Magnetic moments of Cs3K3MnO4 (P63mc)

The starting structure is that of K6CdO4 (P63mc), with Cd replaced by Mn, and the K on one of its sites replaced by Cs.

Method
VASP relaxed the atoms and the lattice in PBE+U, with PBE PAW potentials (O, K_sv, Mn_pv, Cs_sv), a 520 eV cutoff, Gaussian smearing of 0.05 eV, U = 3.9 eV on Mn d and 3×3×4 k-points along the computed cell's own vectors. r2SCAN was run once at that geometry, with no U, from the same starting spins. The spins are collinear and spin–orbit coupling is left out, so no moment has an orbital part. An atom's moment is the part within a sphere round it, so the atoms' moments needn't add up to the cell's. In a test, such moments on V to Ni lay typically 0.2 to 0.4 μB from measured ordered moments. In a test, a search of spin orders like the one below ended with antiparallel spins for three in four known antiferromagnets, and with parallel ones for seven in eight ferromagnets.

Computing times, on virtual CPUs of a shared server
Method | k-points | Work | Runs | Total CPU time
PBE+U (VASP) | 3×3×4 | 1 cell of 22 atoms, relaxed | 3 | 90 min
r2SCAN (VASP) | 3×3×4 | 1 cell of 22 atoms, fixed geometry | 1 | 60 min
A total includes any relaxation, mostly from another method's geometry, and further runs for band edges, spin states, other properties or references, whose cells and meshes can differ.

The PBE+U formation energy is against the pure elements, each relaxed by the same method but with no U on Mn. It includes the fitted corrections of Wang et al. (2021) that the Materials Project uses: −0.687 eV for each O and −1.668 eV for each Mn. In a test on known compounds, such values lay typically 0.05 eV per atom from measured enthalpies, and over 0.18 in one case of ten. It doesn't show whether the crystal is stable against other compounds.

Results
Property | Method and value
Net spin moment of the 22-atom cell | PBE+U gives 10.00 μB, r2SCAN gives 10.00 μB
Formation energy | PBE+U gives −1.395 eV/atom
Volume | PBE+U gives 23.54 Å³ per atom

In PBE+U the state given has parallel spins, and a gap at the computed k-points. Its spins started with sizes of 5 μB on Mn. The crystal was first relaxed from a start with parallel spins, and one other pattern of signs was then tried at that geometry. The first state is the one given. The other had antiparallel spins that cancel, and lay within 1 meV per atom of Mn of it, above or below. So small a difference leaves the true order open. The relaxation kept the symmetry of the atoms and their starting spins. Any distortions of under 0.02 Å were then averaged out.

Structure
The crystal is hexagonal, P63mc (No. 186), with a = 9.439 Å, c = 6.712 Å. These and the sites are of the conventional cell, and the computed one has 22 atoms.

Element | Site | Position | Spin moment in PBE+U (μB) | Spin moment in r2SCAN (μB)
O | 6c | 0.2113, 0.4226, 0.3615 | 0.02 | 0.05
O | 2b | 2/3, 1/3, 0.4282 | 0.02 | 0.05
K | 6c | 0.5453, 0.0907, 0.1310 | 0.00 | 0.00
Mn | 2b | 1/3, 2/3, 0.2429 | 4.50 | 4.37
Cs | 6c | 0.2900, 0.1450, 0.4812 | 0.00 | 0.00